Computed properties of Ti3Pt2NiGa3 (P-62m)

This crystal was derived from Sc3Pt2NiGa3 (P-62m) by replacing Sc by Ti.

The geometry is from r2SCAN (our DFT code, 500 eV cutoff) under symmetry constraints. Single-point runs followed with the hybrid HSE06 (our DFT code) and the hybrid HSEsol+SOC (our DFT code). Values from PBEsol (our DFT code) follow a separate relaxation.

Computing times, on virtual CPUs of a shared AMD EPYC server
Method | k-points | One run
r2SCAN (our DFT code) | 6×6×10 | 52 s on 1 CPU
r2SCAN (GPAW) | 6×6×10 | not given
PBEsol (our DFT code) | 6×6×10 | 43 s on 1 CPU
r2SCAN-L (VASP) | 6×6×10 | not given
r2SCAN (our DFT code, second run) | 6×6×10 | 39 s on 1 CPU
HSE06 (our DFT code) | 6×6×10 | 68 s on 8 CPUs
HSEsol+SOC (our DFT code) | 6×6×10 | 4.9 min on 16 CPUs
PBEsol+DMFT (w2dynamics) | 14×6×6 | not given
One run is the wall time to compute the 9-atom cell from scratch, at fixed geometry with those k-points, plus any analysis of its bands, orbitals and charges, which differs between methods. DMFT's k-points and times are for primitive cells, which can have fewer atoms, and one run covers its bands and all the iterations of its loop.

A machine-learned potential finds that this structure, once disturbed, distorts and gains at least 5 meV per atom. The properties listed below are for a state with no moment on Ni. HSE06 tends to make a metal's bands too wide and its moments too large, so a GGA is often nearer to measurement. HSEsol+SOC tends to make a metal's bands too wide and its moments too large, so a GGA is often nearer to measurement. HSEsol is HSE06's screened hybrid on PBEsol in place of PBE. The density of states is a broadened average over interpolated bands, and can be 20% or more from the value at the Fermi level itself.

The crystal is hexagonal (P-62m). Its primitive cell in extended XYZ format, in Å:
9
Lattice="7.149 0 0 -3.5745 6.1912 0 0 0 3.0084" pbc="T T T"
Ti 2.675 0 0
Ti 2.237 3.875 0
Ti -1.337 2.317 0
Ni 0 0 0
Ga 5.213 0 1.504
Ga 0.968 1.677 1.504
Ga -2.606 4.515 1.504
Pt 0 4.127 1.504
Pt 3.575 2.064 1.504

Property | Method and value
Formation energy (eV/atom) | r2SCAN gives −0.808, PBEsol gives −0.791
Volume per atom (Å³) | r2SCAN gives 14.79, PBEsol gives 14.54
Bulk modulus (GPa) | PBEsol gives 163
Density of states at E_F (states/eV per atom) | r2SCAN gives 0.56, HSE06 gives 0.40, PBEsol gives 0.64, HSEsol+SOC gives 0.40

It has no band gap in r2SCAN, and the states at the Fermi level are mainly Ti d. It has none in HSE06 or HSEsol+SOC either. Dynamical mean-field theory (PBEsol+DMFT in w2dynamics; U = 8.5 eV and J = 0.93 eV on Ni d; U = 3.7 eV and J = 0.57 eV on Ti d) describes the paramagnet at 600 K. Such results depend on U and J. The paramagnet is a Fermi liquid. It has a mass enhancement of 1.3 and no large unscreened d moment.

At 0 K, the machine-learned potential PET-OMat-S finds it unstable, with imaginary vibration in a supercell of 36 atoms (down to 48i cm⁻¹).